Crystal record: Si7C4Ge3 (Cm)

The starting structure is that of SiC (F-43m), with 3/7 of the C replaced by Ge in one ordered arrangement.

How was it computed?
GPAW relaxed the cell in PBE, with GPAW's PBE PAW data sets, plane waves to 500 eV, Gaussian smearing of 0.1 eV. A copy was also relaxed with the machine-learned potential PET-OMAD-S.

Computing times, on virtual CPUs of a shared server
Method | k-points | One run
PBE (GPAW) | 10×7×10 | 8.9 min on 8 CPUs
r2SCAN (VASP) | 10×7×10 | not given
PET-OMAD-S | n/a | under 1 s on 1 CPU
One run is the wall time to compute the 14-atom cell from scratch, at fixed geometry with those k-points, plus any analysis of its bands, orbitals and charges, which differs between methods.

The density of states is a broadened average over interpolated bands, and can be 20% or more from the value at the Fermi level itself. The formation energy's elemental references include diamond-cubic C.

Where are the atoms?
data_Si7C4Ge3
_symmetry_space_group_name_H-M 'Cm'
_symmetry_Int_Tables_number 8
_cell_length_a 25.157
_cell_length_b 3.357
_cell_length_c 4.876
_cell_angle_alpha 90
_cell_angle_beta 101
_cell_angle_gamma 90
loop_
_atom_site_label
_atom_site_fract_x
_atom_site_fract_y
_atom_site_fract_z
C1 0.8471 0 0.8423
C2 0.7061 0 0.7123
C3 0.144 0 0.1529
C4 0.588 0 0.5938
Si1 0.5199 0 0.7098
Si2 0.9139 0 0.1076
Si3 0.3539 0 0.6505
Si4 0.7773 0 0.9541
Si5 0.2017 0 0.4859
Si6 0.6463 0 0.9216
Si7 0.0867 0 0.3713
Ge1 0.0052 0 0.0219
Ge2 0.4306 0 0.4419
Ge3 0.2793 0 0.2842

What does the calculation predict?
Property | PBE | PET-OMAD-S
Formation energy (eV/atom) | 0.202 | 0.136
Volume per atom (Å³) | 14.44 | 14.02
Bulk modulus (GPa) | n/a | 132
Density of states within 0.4 eV of E_F (states/eV per atom) | 0.12 | n/a

It has no band gap in PBE, and the states at the Fermi level are mainly Si p and Ge p. The tight-binding model GFN1-xTB has no result, as it failed a test of convergence.

What is known of its stability?
At 0 K, PET-OMAD-S finds no imaginary vibration in a supercell of 56 atoms. In PBE it is unstable against its elements.